Relaxed structures from a DFT study of Ce on Sn's site in SnO2 (P42/mnm)

They can include metastable forms and reference structures, such as a clean host or a free molecule. Learned potentials proposed many of the starting structures, and made any amorphous part.

A periodic cell (CeO48Sn23), relaxed in r2SCAN:
72
Lattice="9.5187 0 0 0 9.5187 0 0 0 9.6027" pbc="T T T"
O 3.847 0.933 1.597
Sn 2.421 2.419 1.612
Sn 7.114 2.404 1.614
O 0.937 3.847 1.598
O 5.678 3.844 1.6
O 3.843 5.674 1.602
O 8.584 5.669 1.597
Sn 2.405 7.113 1.614
Sn 7.101 7.098 1.611
O 5.674 8.584 1.598
O 8.546 0.969 1.742
O 0.973 8.548 1.738
Sn 4.76 -0.001 3.202
O 1.463 1.461 3.188
O 6.175 1.484 3.208
O 3.314 3.31 3.216
O 8.037 3.341 3.208
Sn 0.001 4.758 3.202
Sn 4.761 4.758 3.209
O 1.482 6.177 3.209
O 6.208 6.207 3.216
O 3.343 8.035 3.208
O 8.059 8.053 3.188
Sn 0.002 9.516 3.237
O 3.815 0.907 4.798
O 8.584 0.933 4.797
Sn 2.37 2.366 4.796
Sn 7.129 2.39 4.796
O 0.911 3.814 4.797
O 5.682 3.84 4.798
O 3.84 5.678 4.796
O 8.61 5.701 4.798
Sn 2.393 7.126 4.796
Sn 7.152 7.149 4.797
O 0.938 8.583 4.798
O 5.707 8.61 4.797
O 1.462 1.463 6.406
O 6.177 1.484 6.385
O 3.314 3.31 6.377
O 8.038 3.339 6.385
Sn 0.002 4.758 6.393
Sn 4.76 4.759 6.385
O 1.483 6.177 6.385
O 6.207 6.207 6.377
O 3.344 8.034 6.385
O 8.059 8.054 6.406
Sn 0.001 9.518 6.358
Sn 4.761 9.517 6.393
O 8.545 0.969 7.854
O 0.973 8.549 7.857
O 3.847 0.933 7.996
Sn 2.422 2.419 7.983
Sn 7.114 2.405 7.98
O 0.938 3.846 7.996
O 5.678 3.844 7.993
O 3.843 5.675 7.993
O 8.583 5.668 7.996
Sn 2.405 7.113 7.98
Sn 7.1 7.097 7.982
O 5.675 8.584 7.996
Ce 9.517 0.002 9.6
O 6.246 1.435 9.598
O 1.545 1.546 9.598
O 3.338 3.333 9.598
O 8.087 3.27 9.598
Sn 0.002 4.758 9.598
Sn 4.76 4.76 9.598
O 1.437 6.244 9.598
O 6.183 6.185 9.599
O 7.978 7.97 9.598
O 3.276 8.081 9.598
Sn 4.761 9.517 9.598

A periodic cell (CeO48Sn23, charge +2), relaxed in r2SCAN:
72
Lattice="9.5187 0 0 0 9.5187 0 0 0 9.6027" pbc="T T T"
O 3.186 3.187 0.013
Sn 0.031 4.735 0
O 1.423 6.272 0.015
O 8.023 7.859 0.004
Sn 4.815 9.497 0.007
O 1.589 0.63 0.7
O 1.17 8.975 1.515
O 3.997 0.994 1.61
Sn 7.08 2.462 1.631
O 0.941 3.746 1.585
O 5.604 3.828 1.552
O 3.792 5.624 1.609
O 8.57 5.598 1.583
Sn 7.09 7.023 1.603
Sn 2.461 7.14 1.57
O 5.721 8.558 1.604
Sn 2.445 2.334 1.714
O 8.516 1.024 1.788
O 1.396 6.316 3.117
O 8.141 8.032 3.122
O 6.196 1.5 3.223
O 3.325 3.308 3.236
O 8.021 3.369 3.219
Sn 0.021 4.75 3.192
Sn 4.764 4.757 3.213
O 6.212 6.203 3.224
O 3.331 8.074 3.168
Sn 4.815 9.51 3.211
Sn 9.468 0.078 3.261
O 1.448 1.471 3.275
O 0.937 8.612 4.745
O 3.837 0.89 4.798
O 8.564 0.95 4.835
Sn 2.407 2.367 4.807
Sn 7.109 2.418 4.81
O 0.954 3.845 4.797
O 5.658 3.867 4.803
O 3.796 5.706 4.763
O 8.641 5.718 4.778
Sn 2.372 7.156 4.766
Sn 7.202 7.159 4.78
O 5.745 8.599 4.798
O 3.345 3.348 6.328
Sn 0.04 9.492 6.339
O 1.515 1.442 6.416
O 6.133 1.522 6.393
O 7.975 3.439 6.366
Sn 0.011 4.766 6.382
Sn 4.737 4.831 6.366
O 1.435 6.244 6.384
O 6.21 6.214 6.359
O 8.089 8.036 6.425
O 3.307 8.064 6.385
Sn 4.779 9.501 6.394
O 8.559 1.137 7.677
Sn 2.51 2.449 7.877
Sn 7.063 2.502 7.942
O 3.83 0.916 8.04
O 0.94 3.753 8.01
O 5.553 3.829 8.012
O 8.6 5.624 8.008
O 3.731 5.652 7.984
Sn 7.099 7.039 7.974
Sn 2.333 7.192 7.984
O 5.723 8.591 7.992
O 0.896 8.657 7.978
Ce 9.033 0.186 9.479
O 6.403 1.34 9.571
O 8.123 3.213 9.587
Sn 4.652 4.768 9.584
O 6.14 6.153 9.58
O 3.366 8.031 9.578

A periodic cell (CeO48Sn23, charge +2), relaxed in r2SCAN:
72
Lattice="9.5187 0 0 0 9.5187 0 0 0 9.6027" pbc="T T T"
Sn 4.812 0.018 0.02
O 1.532 1.499 0.037
O 6.355 1.452 0.04
O 3.311 3.343 0.016
Sn 0.084 4.777 0.008
O 6.189 6.17 0.021
O 1.475 6.26 0.026
O 7.989 8.003 0.047
O 3.296 8.126 0.046
Ce 9.299 0.201 0.081
Sn 7.103 2.717 1.521
Sn 2.443 2.406 1.632
O 0.941 3.825 1.627
O 5.553 3.882 1.605
O 8.551 5.589 1.597
O 3.792 5.735 1.643
Sn 7.115 7.059 1.643
Sn 2.343 7.186 1.625
O 5.667 8.523 1.61
O 3.965 0.988 1.659
O 0.852 8.65 1.698
O 7.904 0.864 2.226
O 6.636 1.2 3.035
O 1.417 1.438 3.186
O 3.279 3.327 3.24
O 8.032 3.372 3.197
Sn 0.043 4.775 3.224
Sn 4.7 4.8 3.238
O 1.446 6.245 3.231
O 6.195 6.189 3.247
O 8.107 7.967 3.241
O 3.255 8.059 3.24
Sn 4.751 9.388 3.204
Sn 0.028 9.433 3.37
O 3.941 0.967 4.736
Sn 2.377 2.347 4.814
Sn 7.255 2.437 4.843
O 0.918 3.806 4.825
O 5.681 3.767 4.753
O 3.841 5.681 4.849
O 8.619 5.662 4.825
Sn 7.161 7.098 4.841
O 5.721 8.583 4.809
O 8.647 0.938 4.882
Sn 2.398 7.107 4.857
O 0.962 8.554 4.893
O 6.21 1.501 6.345
Sn 4.792 0.02 6.4
O 1.524 1.404 6.43
O 3.332 3.286 6.392
O 8.057 3.385 6.432
Sn 4.776 4.721 6.408
Sn 0.04 4.784 6.433
O 6.22 6.168 6.414
O 8.079 8.028 6.438
O 3.312 8.119 6.413
O 1.461 6.246 6.45
Sn 0.036 9.478 6.452
O 8.524 0.989 7.852
O 3.924 0.975 8.029
Sn 2.433 2.393 8.007
Sn 7.083 2.422 7.954
O 0.978 3.844 8.008
O 3.816 5.728 7.966
O 8.601 5.661 8.048
Sn 7.118 7.09 8.018
Sn 2.386 7.214 8.025
O 5.713 8.608 8.013
O 5.66 3.854 8.062
O 0.901 8.623 8.07
O 8.249 3.176 9.564
Sn 4.643 4.862 9.596

A periodic cell (CeO96Sn47), relaxed in r2SCAN:
144
Lattice="-9.5187 -9.5187 0 9.5187 -9.5187 0 0 -9.5187 9.6027" pbc="T T T"
O -1.425 -15.776 0
Sn 0.004 -14.286 0
O -3.309 -12.827 0
O 1.458 -12.828 0
O -1.457 -10.975 0
O 3.309 -10.977 0
O -6.255 -10.946 0
Sn -4.767 -9.514 0
Sn 0 -9.519 0
Sn 4.766 -9.523 0
Ce 9.516 -9.516 0.002
O -3.31 -8.061 0
O 1.456 -8.062 0
O 6.255 -8.092 0
O -7.979 -7.977 0
O -6.185 -6.186 0
O -1.458 -6.21 0
O 3.309 -6.21 0
Sn -4.759 -4.759 0
Sn -0.004 -4.752 0
Sn 4.758 -4.759 0
O -3.334 -3.333 0
O 1.426 -3.263 0
O -1.539 -1.541 0
Sn -2.395 -16.643 1.621
Sn 2.417 -16.621 1.62
O -3.839 -15.198 1.597
O 0.932 -15.197 1.607
O -5.681 -13.357 1.597
O -0.931 -13.361 1.594
O 3.834 -13.354 1.608
Sn -7.125 -11.912 1.621
Sn -2.384 -11.902 1.597
Sn 2.384 -11.903 1.598
Sn 7.102 -11.935 1.62
O -3.842 -10.449 1.595
O 0.929 -10.447 1.586
O 5.679 -10.45 1.607
O -5.679 -8.588 1.607
O -0.929 -8.59 1.587
O 3.842 -8.588 1.594
Sn -2.385 -7.134 1.598
Sn 2.384 -7.135 1.596
O -3.835 -5.684 1.608
O 0.931 -5.676 1.594
O -0.932 -3.841 1.607
O -0.963 -18.077 1.757
O -8.558 -10.479 1.754
O -1.463 -20.501 3.208
O -3.336 -17.558 3.219
O 1.462 -17.574 3.208
O -6.213 -15.732 3.198
O -1.479 -15.702 3.219
O 3.313 -15.725 3.222
Sn -4.76 -14.278 3.206
Sn -0.003 -14.275 3.203
Sn 4.759 -14.278 3.203
O -8.041 -12.854 3.219
O -3.305 -12.824 3.198
O 1.455 -12.826 3.195
O 6.206 -12.831 3.222
O -6.183 -10.997 3.219
O -1.455 -10.975 3.188
O 3.307 -10.974 3.195
Sn -4.757 -9.522 3.203
Sn 0 -9.519 3.168
Sn 4.756 -9.516 3.203
O -3.308 -8.063 3.195
O 1.455 -8.063 3.188
O -1.455 -6.212 3.195
Sn 0.003 -4.762 3.203
Sn 0 -19.038 3.275
O -0.92 -22.865 4.8
Sn -2.376 -21.414 4.809
O -3.827 -19.957 4.8
O 0.929 -19.967 4.849
O -0.93 -18.108 4.849
O 3.827 -18.118 4.8
Sn -2.385 -16.652 4.811
Sn 2.376 -16.661 4.809
O -3.837 -15.2 4.803
O 0.92 -15.21 4.8
O 5.682 -15.2 4.8
O -5.682 -13.356 4.803
O 3.837 -13.356 4.8
O -0.92 -13.346 4.802
Sn -7.134 -11.904 4.811
Sn -2.376 -11.895 4.794
Sn 2.385 -11.904 4.792
O -3.827 -10.438 4.803
O 0.93 -10.448 4.753
O -0.93 -8.589 4.754
O 3.827 -8.599 4.803
Sn -2.385 -7.134 4.792
Sn 2.376 -7.143 4.793
O 0.92 -5.691 4.802
Sn 0 -9.519 6.328
Sn -0.003 -23.794 6.4
O 1.455 -22.344 6.407
O -1.455 -20.493 6.415
O 3.307 -20.493 6.407
Sn -4.757 -19.041 6.4
Sn 0 -19.037 6.435
Sn 4.756 -19.034 6.4
O -3.307 -17.582 6.407
O 1.455 -17.582 6.415
O 6.182 -17.558 6.384
O -6.206 -15.725 6.381
O -1.455 -15.73 6.407
O 3.305 -15.732 6.404
O 8.04 -15.702 6.384
Sn -4.759 -14.278 6.4
Sn 0.003 -14.281 6.4
Sn 4.759 -14.278 6.397
O 1.478 -12.854 6.384
O -3.313 -12.831 6.381
O 6.213 -12.824 6.404
O -1.462 -10.983 6.395
O 3.335 -10.997 6.384
O 1.462 -8.055 6.395
O 8.556 -18.077 7.847
O 0.961 -10.478 7.849
O 0.932 -24.715 7.995
O -0.931 -22.88 8.009
O 3.834 -22.872 7.995
Sn -2.384 -21.421 8.006
Sn 2.384 -21.422 8.005
O -3.842 -19.968 8.008
O 0.929 -19.966 8.016
O 5.679 -19.968 7.995
O -5.679 -18.106 7.995
O -0.929 -18.109 8.016
O 3.842 -18.107 8.008
Sn -2.384 -16.653 8.005
Sn 2.383 -16.654 8.006
Sn -7.102 -16.621 7.983
Sn 7.124 -16.643 7.982
O -3.835 -15.202 7.995
O 0.931 -15.195 8.008
O 5.68 -15.198 8.006
O -0.932 -13.359 7.995
O 3.838 -13.357 8.006
Sn -2.417 -11.935 7.983
Sn 2.394 -11.912 7.982

A periodic cell (CeO96Sn47, charge +2), relaxed in r2SCAN:
144
Lattice="-9.5187 -9.5187 0 9.5187 -9.5187 0 0 -9.5187 9.6027" pbc="T T T"
O -3.322 -12.846 0.001
O -1.439 -11.013 0.006
O 3.338 -10.978 0.007
O 7.982 -11.042 0.014
O -6.26 -10.942 0.01
Sn 0.021 -9.548 0.021
Ce 9.312 -9.362 0.022
O -3.302 -8.087 0.007
O 1.502 -8.104 0.012
O 6.351 -8.084 0.007
O -1.442 -6.229 0.006
Sn 0.019 -4.778 0.003
O 1.433 -3.268 0.004
Sn -2.412 -16.352 1.497
Sn 2.417 -16.653 1.607
O -3.945 -15.161 1.576
O 0.917 -15.237 1.602
O -0.972 -13.45 1.564
O 3.838 -13.389 1.603
O -5.723 -13.313 1.609
Sn 7.12 -12.004 1.621
Sn -7.187 -11.866 1.615
Sn -2.381 -11.92 1.595
Sn 2.399 -11.928 1.587
O -3.848 -10.475 1.597
O 0.943 -10.478 1.601
O 5.686 -10.525 1.584
O -5.693 -8.616 1.603
O -0.911 -8.616 1.596
O 3.972 -8.554 1.627
Sn -2.372 -7.159 1.595
Sn 2.41 -7.158 1.597
O -3.838 -5.715 1.606
O 0.955 -5.699 1.597
O -0.905 -3.867 1.607
O -8.681 -10.396 1.685
O -1.619 -18.188 2.217
O -2.884 -17.854 3.023
O -1.429 -20.588 3.235
O 1.368 -17.59 3.175
O 3.283 -15.761 3.221
O -6.208 -15.725 3.189
O -1.496 -15.686 3.185
Sn 0.02 -14.267 3.197
Sn 4.75 -14.318 3.204
Sn -4.805 -14.236 3.209
O -3.303 -12.852 3.198
O 6.197 -12.861 3.226
O -8.07 -12.821 3.22
O 1.464 -12.843 3.185
O -6.241 -10.975 3.216
O -1.436 -11.014 3.181
O 3.291 -11.023 3.197
Sn 4.754 -9.666 3.176
Sn -4.758 -9.539 3.199
Sn 0.008 -9.539 3.179
O -3.306 -8.085 3.185
O 1.508 -8.114 3.182
O -1.443 -6.231 3.183
Sn 0.027 -4.795 3.203
Sn 0.024 -19.143 3.368
O -5.539 -18.077 4.721
O -3.83 -15.292 4.736
O 3.802 -18.145 4.788
Sn 2.349 -16.693 4.809
O 0.897 -15.235 4.801
O 5.678 -15.222 4.797
O -5.666 -13.377 4.83
O -0.92 -13.377 4.8
O 3.824 -13.373 4.794
O 8.617 -13.39 4.802
Sn 7.152 -11.964 4.827
Sn -7.117 -11.934 4.825
Sn -2.367 -11.909 4.788
Sn 2.377 -11.931 4.802
O -3.833 -10.464 4.795
O 0.936 -10.477 4.756
O 5.721 -10.471 4.788
O -0.916 -8.61 4.761
Sn -2.373 -7.151 4.765
Sn 2.411 -7.174 4.775
O 0.952 -5.72 4.797
O 0.953 -20.007 4.912
O -0.885 -18.124 4.89
Sn -2.27 -16.623 4.851
O 6.165 -17.564 6.347
Sn 0.019 -9.554 6.328
Sn 0.023 -23.821 6.391
O 1.479 -22.37 6.419
O -1.448 -20.526 6.419
O 3.329 -20.511 6.41
Sn -4.725 -19.049 6.386
Sn 4.757 -19.047 6.389
O -3.258 -17.594 6.379
O 1.463 -17.615 6.428
O -6.174 -15.774 6.368
O 3.295 -15.751 6.397
O -1.426 -15.725 6.448
O 8.039 -15.709 6.362
Sn -4.724 -14.336 6.396
Sn 0.022 -14.272 6.414
Sn 4.743 -14.296 6.387
O -3.292 -12.877 6.369
O 6.208 -12.854 6.417
O 1.448 -12.811 6.404
O -1.45 -11.011 6.397
O 3.297 -10.947 6.375
O 1.512 -8.113 6.374
Sn 0.011 -19.075 6.488
O 8.526 -18.07 7.793
Sn 7.078 -16.629 7.912
O 0.961 -24.746 7.975
O -0.924 -22.923 8.007
O 3.862 -22.906 7.987
Sn -2.374 -21.447 8.011
Sn 2.428 -21.438 8.004
O -3.831 -19.984 7.999
O 0.952 -20.001 8.045
O 5.714 -19.965 7.989
O -5.656 -18.124 7.986
O -0.916 -18.136 8.045
O 3.887 -18.1 8.016
Sn -7.092 -16.663 7.974
Sn -2.368 -16.686 8.027
Sn 2.392 -16.675 8.006
O -3.821 -15.246 7.995
O 0.947 -15.207 8.008
O 5.656 -15.183 8.035
O -0.912 -13.362 8.012
O 3.794 -13.321 7.958
Sn -2.409 -11.962 7.981
Sn 2.349 -11.847 7.994
O 0.883 -10.417 7.972
O -1.284 -25.393 9.532
O 1.486 -27.056 9.599
Sn 0.07 -23.798 9.578
O 1.496 -22.361 9.595
Sn -4.753 -19.053 9.601
Sn 4.808 -19.045 9.597
O -6.197 -15.743 9.594
O 3.306 -15.73 9.6
Sn -4.751 -14.314 9.597
Sn 4.654 -14.193 9.574
O -3.31 -12.885 9.595

A periodic cell (CeO48Sn23, charge +2), relaxed in HSE06:
72
Lattice="9.5187 0 0 0 9.5187 0 0 0 9.6027" pbc="T T T"
Sn 4.804 0.017 0.018
O 1.524 1.514 0.04
O 6.323 1.475 0.035
O 3.317 3.336 0.018
Sn 0.077 4.784 0.006
O 6.191 6.172 0.019
O 1.466 6.276 0.026
O 7.98 8.004 0.045
O 3.281 8.124 0.047
Ce 9.372 0.123 0.051
Sn 7.105 2.704 1.517
Sn 2.439 2.408 1.633
O 0.94 3.838 1.626
O 5.572 3.888 1.615
O 8.573 5.614 1.602
O 3.803 5.719 1.636
Sn 7.112 7.059 1.64
Sn 2.356 7.165 1.631
O 5.661 8.529 1.611
O 3.949 0.971 1.659
O 0.856 8.644 1.721
O 7.898 0.878 2.238
O 6.668 1.2 3.022
O 1.416 1.445 3.189
O 3.286 3.317 3.238
O 8.026 3.377 3.195
Sn 0.039 4.781 3.227
Sn 4.705 4.8 3.241
O 1.456 6.237 3.233
O 6.199 6.196 3.245
O 3.255 8.046 3.24
O 8.095 7.975 3.242
Sn 4.735 9.385 3.202
Sn 0.022 9.436 3.374
O 3.929 0.953 4.74
Sn 2.373 2.352 4.813
Sn 7.255 2.451 4.844
O 0.915 3.813 4.824
O 5.68 3.774 4.759
O 3.844 5.677 4.847
O 8.619 5.665 4.83
Sn 7.16 7.106 4.841
O 5.709 8.588 4.804
O 8.644 0.945 4.88
Sn 2.392 7.108 4.857
O 0.95 8.56 4.894
O 6.221 1.497 6.344
Sn 4.787 0.018 6.401
O 1.513 1.425 6.43
O 3.328 3.288 6.392
O 8.062 3.372 6.436
Sn 4.776 4.724 6.409
Sn 0.038 4.785 6.434
O 1.477 6.234 6.449
O 6.218 6.177 6.412
O 8.063 8.039 6.44
O 3.319 8.101 6.411
Sn 0.024 9.494 6.443
O 8.536 0.981 7.882
O 3.909 0.962 8.025
Sn 2.433 2.401 8.008
Sn 7.085 2.413 7.961
O 0.975 3.853 8.013
O 5.664 3.852 8.046
O 3.826 5.715 7.979
O 8.608 5.671 8.042
Sn 7.112 7.089 8.017
Sn 2.403 7.199 8.022
O 0.915 8.613 8.033
O 5.702 8.608 8.015
O 8.215 3.213 9.565
Sn 4.666 4.841 9.598

A periodic cell (CeO48Sn23), relaxed in HSE06:
72
Lattice="9.5187 0 0 0 9.5187 0 0 0 9.6027" pbc="T T T"
O 3.85 0.931 1.597
Sn 2.421 2.418 1.61
Sn 7.12 2.399 1.615
O 0.935 3.85 1.597
O 5.678 3.843 1.601
O 3.843 5.675 1.601
O 8.586 5.667 1.597
Sn 2.401 7.118 1.615
Sn 7.101 7.099 1.61
O 5.671 8.586 1.597
O 8.556 0.961 1.729
O 0.964 8.556 1.727
Sn 4.76 -0.001 3.2
O 1.467 1.466 3.189
O 6.183 1.483 3.209
O 3.312 3.308 3.213
O 8.038 3.334 3.209
Sn 0.001 4.758 3.2
Sn 4.761 4.758 3.207
O 1.482 6.184 3.209
O 6.21 6.209 3.213
O 3.337 8.035 3.209
O 8.055 8.05 3.189
Sn 0.002 9.517 3.237
O 3.821 0.907 4.797
O 8.588 0.929 4.797
Sn 2.372 2.369 4.797
Sn 7.131 2.388 4.797
O 0.91 3.82 4.797
O 5.679 3.842 4.797
O 3.842 5.676 4.797
O 8.611 5.696 4.797
Sn 2.39 7.128 4.797
Sn 7.149 7.147 4.797
O 0.933 8.587 4.797
O 5.7 8.61 4.797
O 1.467 1.466 6.405
O 6.184 1.482 6.385
O 3.312 3.308 6.381
O 8.038 3.333 6.385
Sn 0.001 4.758 6.394
Sn 4.76 4.759 6.388
O 1.483 6.183 6.385
O 6.209 6.209 6.381
O 3.337 8.035 6.385
O 8.054 8.05 6.405
Sn 0.001 9.517 6.356
Sn 4.761 9.517 6.394
O 8.556 0.961 7.865
O 0.964 8.557 7.867
O 3.85 0.931 7.997
Sn 2.421 2.418 7.984
Sn 7.12 2.399 7.979
O 0.935 3.849 7.997
O 5.678 3.843 7.993
O 3.843 5.675 7.993
O 8.586 5.666 7.997
Sn 2.401 7.118 7.979
Sn 7.101 7.098 7.985
O 5.671 8.586 7.997
Ce -0.001 0.001 9.599
O 6.25 1.437 9.598
O 1.543 1.542 9.598
O 3.336 3.332 9.598
O 8.084 3.267 9.598
Sn 0.001 4.758 9.598
Sn 4.76 4.759 9.598
O 1.438 6.248 9.598
O 6.185 6.186 9.598
O 7.979 7.974 9.598
O 3.272 8.079 9.598
Sn 4.761 9.517 9.598

A periodic cell (CeO48Sn23, charge +1, net moment 1 μB), relaxed in HSE06:
72
Lattice="9.5187 0 0 0 9.5187 0 0 0 9.6027" pbc="T T T"
O 6.287 1.415 0.001
O 8.105 3.232 0.001
O 3.334 3.325 0.001
Sn 4.772 4.747 0.013
O 6.194 6.186 0.001
Ce 9.385 0.134 0.058
O 3.854 0.923 1.592
Sn 2.427 2.408 1.612
Sn 7.088 2.431 1.631
O 0.939 3.841 1.596
O 5.663 3.857 1.613
O 3.828 5.69 1.59
O 8.595 5.664 1.592
Sn 2.381 7.138 1.609
Sn 7.112 7.093 1.612
O 5.679 8.581 1.596
O 0.939 8.581 1.672
O 8.525 0.993 1.796
O 1.472 1.455 3.19
O 6.16 1.496 3.209
O 3.307 3.312 3.215
O 8.024 3.359 3.209
Sn 0.008 4.757 3.203
Sn 4.732 4.787 3.208
O 1.471 6.205 3.211
O 6.206 6.213 3.215
O 3.315 8.047 3.211
O 8.065 8.046 3.19
Sn 0.024 9.495 3.234
Sn 4.762 9.511 3.203
O 8.565 0.954 4.744
O 3.82 0.897 4.802
Sn 2.38 2.362 4.798
Sn 7.11 2.409 4.785
O 0.917 3.815 4.806
O 5.668 3.852 4.782
O 3.831 5.687 4.817
O 8.622 5.699 4.802
Sn 2.381 7.139 4.808
Sn 7.157 7.14 4.798
O 0.921 8.599 4.814
O 5.705 8.603 4.806
Sn 9.45 0.069 6.29
Sn 4.765 0.002 6.397
O 1.47 1.427 6.425
O 6.191 1.482 6.381
O 3.314 3.298 6.381
O 8.038 3.327 6.381
Sn 4.783 4.736 6.376
Sn 9.517 4.754 6.397
O 1.471 6.206 6.417
O 6.221 6.206 6.381
O 3.314 8.047 6.417
O 8.092 8.048 6.425
O 8.556 0.963 7.842
O 0.986 8.534 7.812
O 3.861 0.934 8.003
Sn 2.432 2.42 7.989
Sn 7.108 2.411 7.974
O 0.941 3.843 7.997
O 5.683 3.837 8.002
O 3.889 5.629 7.991
O 8.585 5.658 8.003
Sn 2.49 7.029 7.994
Sn 7.099 7.087 7.989
O 5.677 8.579 7.997
O 1.539 1.506 9.586
Sn 0.003 4.75 9.599
O 1.438 6.254 9.578
O 8.014 7.98 9.586
O 3.265 8.08 9.578
Sn 4.769 9.516 9.599

A periodic cell (CeO48Sn23, charge +2), relaxed in DD-RSH-CAM:
72
Lattice="9.5187 0 0 0 9.5187 0 0 0 9.6027" pbc="T T T"
Sn 4.794 0.021 0.019
Ce 9.454 0.037 0.021
O 1.527 1.527 0.043
O 6.302 1.493 0.033
O 3.327 3.329 0.022
Sn 0.066 4.79 0.007
O 6.187 6.173 0.021
O 1.456 6.289 0.024
O 7.969 7.995 0.045
O 3.269 8.12 0.046
Sn 7.102 2.697 1.517
Sn 2.433 2.416 1.636
O 0.936 3.849 1.625
O 5.584 3.897 1.623
O 8.581 5.633 1.606
O 3.805 5.705 1.631
Sn 2.362 7.145 1.635
Sn 7.104 7.063 1.642
O 5.655 8.538 1.612
O 3.936 0.96 1.662
O 0.866 8.633 1.748
O 7.913 0.901 2.247
O 6.695 1.206 3.011
O 1.414 1.452 3.194
O 3.291 3.31 3.237
O 8.021 3.385 3.195
Sn 0.033 4.785 3.228
Sn 4.706 4.799 3.243
O 1.46 6.231 3.237
O 6.195 6.202 3.245
O 3.259 8.025 3.24
O 8.08 7.987 3.245
Sn 4.718 9.374 3.203
Sn 0.016 9.438 3.375
O 3.915 0.941 4.745
Sn 2.37 2.36 4.813
Sn 7.258 2.459 4.844
O 0.912 3.822 4.823
O 5.685 3.781 4.762
O 3.843 5.67 4.846
O 8.619 5.671 4.833
Sn 7.156 7.112 4.841
O 5.702 8.596 4.802
O 8.642 0.95 4.873
Sn 2.39 7.105 4.858
O 0.945 8.564 4.896
O 6.229 1.498 6.345
Sn 4.785 0.02 6.401
O 1.503 1.44 6.432
O 3.325 3.285 6.394
O 8.07 3.363 6.436
Sn 4.775 4.724 6.406
Sn 0.037 4.785 6.435
O 1.486 6.227 6.448
O 6.215 6.184 6.411
O 8.052 8.047 6.442
O 3.325 8.085 6.41
Sn 0.008 9.512 6.426
O 8.546 0.975 7.9
O 3.897 0.956 8.022
Sn 2.432 2.412 8.011
Sn 7.098 2.408 7.966
O 5.67 3.848 8.033
O 0.972 3.864 8.019
O 3.836 5.698 7.986
O 8.61 5.68 8.036
Sn 7.101 7.089 8.017
Sn 2.427 7.173 8.017
O 0.932 8.598 7.992
O 5.692 8.613 8.019
O 8.183 3.249 9.567
Sn 4.685 4.822 9.598

A periodic cell (CeO48Sn23), relaxed in DD-RSH-CAM:
72
Lattice="9.5187 0 0 0 9.5187 0 0 0 9.6027" pbc="T T T"
O 3.854 0.93 1.597
Sn 2.422 2.42 1.609
Sn 7.12 2.399 1.617
O 5.676 3.844 1.602
O 0.933 3.853 1.597
O 3.844 5.673 1.602
O 8.588 5.664 1.597
Sn 2.4 7.119 1.617
Sn 7.099 7.097 1.609
O 5.668 8.587 1.597
O 8.558 0.959 1.731
O 0.962 8.558 1.73
Sn 4.76 -0.001 3.201
O 1.471 1.469 3.191
O 6.188 1.483 3.209
O 3.31 3.307 3.212
O 8.037 3.33 3.209
Sn 0.001 4.758 3.201
Sn 4.761 4.758 3.206
O 1.483 6.188 3.209
O 6.211 6.21 3.212
O 3.332 8.035 3.209
O 8.051 8.046 3.191
Sn 0.002 9.517 3.239
O 3.826 0.907 4.797
O 8.591 0.927 4.797
Sn 2.374 2.372 4.797
Sn 7.13 2.389 4.797
O 0.91 3.825 4.797
O 5.676 3.844 4.797
O 3.845 5.673 4.797
O 8.611 5.691 4.797
Sn 2.391 7.128 4.797
Sn 7.147 7.145 4.797
O 0.93 8.59 4.797
O 5.695 8.61 4.797
O 1.471 1.47 6.403
O 6.188 1.482 6.385
O 3.31 3.307 6.382
O 8.038 3.329 6.385
Sn 0.001 4.758 6.393
Sn 4.76 4.759 6.388
O 1.483 6.187 6.385
O 6.211 6.21 6.382
O 3.333 8.034 6.385
O 8.05 8.047 6.403
Sn 0.001 9.517 6.354
Sn 4.761 9.518 6.393
O 8.558 0.959 7.863
O 0.962 8.558 7.865
O 3.854 0.93 7.997
Sn 2.422 2.42 7.985
Sn 7.12 2.399 7.977
O 5.677 3.844 7.992
O 0.933 3.852 7.997
O 3.844 5.673 7.992
O 8.588 5.663 7.997
Sn 2.4 7.119 7.977
Sn 7.099 7.097 7.985
O 5.668 8.587 7.997
Ce -0.001 0.001 9.599
O 6.251 1.44 9.598
O 1.548 1.547 9.598
O 3.336 3.332 9.598
O 8.08 3.266 9.598
Sn 0.001 4.758 9.598
Sn 4.76 4.759 9.598
O 1.442 6.249 9.598
O 6.185 6.185 9.598
O 7.974 7.969 9.598
O 3.271 8.076 9.598
Sn 4.761 9.517 9.598
